Relaxed structures: Nb3TiO8

A uniaxial stress strained Nb3TiO8 along [010]. Positive strain is tensile. Indices refer to the conventional cell of the ordered crystal (Cmmm). On the tetragonal axes of the simpler crystal in which Ti and Nb aren't told apart, [010] is of the type <110>. The atoms and the rest of the lattice relaxed, so that the only stress is the imposed one.

Nb3TiO8 (Cmmm), -1.5% uniaxial strain along [010], relaxed in PBE:
{"group": "Cmmm", "cell": {"a": 6.805, "b": 6.808, "c": 5.996}, "sites": [["Nb", "2b", 0, 0.5, 0], ["Nb", "4k", 0, 0, 0.2649], ["O", "4g", 0.2038, 0, 0], ["O", "4h", 0.2151, 0, 0.5], ["O", "8n", 0, 0.2978, 0.2483], ["Ti", "2c", 0, 0.5, 0.5]]}

Nb3TiO8 (Cmmm), -3% uniaxial strain along [010], relaxed in PBE (doubtful):
{"group": "Cmmm", "cell": {"a": 6.701, "b": 6.794, "c": 6.058}, "sites": [["Nb", "2b", 0, 0.5, 0], ["Nb", "4k", 0, 0, 0.2636], ["O", "4g", 0.2006, 0, 0], ["O", "4h", 0.2129, 0, 0.5], ["O", "8n", 0, 0.2989, 0.2483], ["Ti", "2c", 0, 0.5, 0.5]]}

Nb3TiO8 (Cmmm), -4.5% uniaxial strain along [010], relaxed in PBE:
{"group": "Cmmm", "cell": {"a": 6.598, "b": 6.778, "c": 6.132}, "sites": [["Nb", "2b", 0, 0.5, 0], ["Nb", "4k", 0, 0, 0.2616], ["O", "4g", 0.1969, 0, 0], ["O", "4h", 0.2096, 0, 0.5], ["O", "8n", 0, 0.3005, 0.2485], ["Ti", "2c", 0, 0.5, 0.5]]}

Nb3TiO8 (Cmmm), -4.5% uniaxial strain along [010], other dimensions held, relaxed in PBE:
{"group": "Cmmm", "cell": {"a": 6.598, "b": 6.818, "c": 5.947}, "sites": [["Nb", "2b", 0, 0.5, 0], ["Nb", "4k", 0, 0, 0.2633], ["O", "4g", 0.2012, 0, 0], ["O", "4h", 0.2144, 0, 0.5], ["O", "8n", 0, 0.2968, 0.2486], ["Ti", "2c", 0, 0.5, 0.5]]}
